Relaxed structures: Ti2AlN

Biaxial strain was applied to Ti2AlN in the (0001) plane. Positive strain is tensile. Indices refer to the conventional cell of the ordered crystal (P63/mmc). The atoms and the rest of the lattice relaxed, so that the only stress is the imposed one.

Ti2AlN (P63/mmc), relaxed in PBE:
{"group": "P6_3/mmc", "cell": {"a": 2.995, "c": 13.638}, "sites": [["Al", "2d", "1/3", "2/3", 0.75], ["N", "2a", 0, 0, 0], ["Ti", "4f", "1/3", "2/3", 0.0852]]}

Ti2AlN (P63/mmc), -0.8% biaxial strain in the (0001) plane, relaxed in PBE:
{"group": "P6_3/mmc", "cell": {"a": 2.971, "c": 13.707}, "sites": [["Al", "2d", "1/3", "2/3", 0.75], ["N", "2a", 0, 0, 0], ["Ti", "4f", "1/3", "2/3", 0.0854]]}

Ti2AlN (P63/mmc), -1.6% biaxial strain in the (0001) plane, relaxed in PBE:
{"group": "P6_3/mmc", "cell": {"a": 2.947, "c": 13.774}, "sites": [["Al", "2d", "1/3", "2/3", 0.75], ["N", "2a", 0, 0, 0], ["Ti", "4f", "1/3", "2/3", 0.0856]]}

Ti2AlN (P63/mmc), -2.4% biaxial strain in the (0001) plane, relaxed in PBE:
{"group": "P6_3/mmc", "cell": {"a": 2.923, "c": 13.838}, "sites": [["Al", "2d", "1/3", "2/3", 0.75], ["N", "2a", 0, 0, 0], ["Ti", "4f", "1/3", "2/3", 0.0858]]}

Ti2AlN (P63/mmc), -2.4% biaxial strain in the (0001) plane, other dimensions held, relaxed in PBE:
{"group": "P6_3/mmc", "cell": {"a": 2.923, "c": 13.638}, "sites": [["Al", "2d", "1/3", "2/3", 0.75], ["N", "2a", 0, 0, 0], ["Ti", "4f", "1/3", "2/3", 0.0863]]}
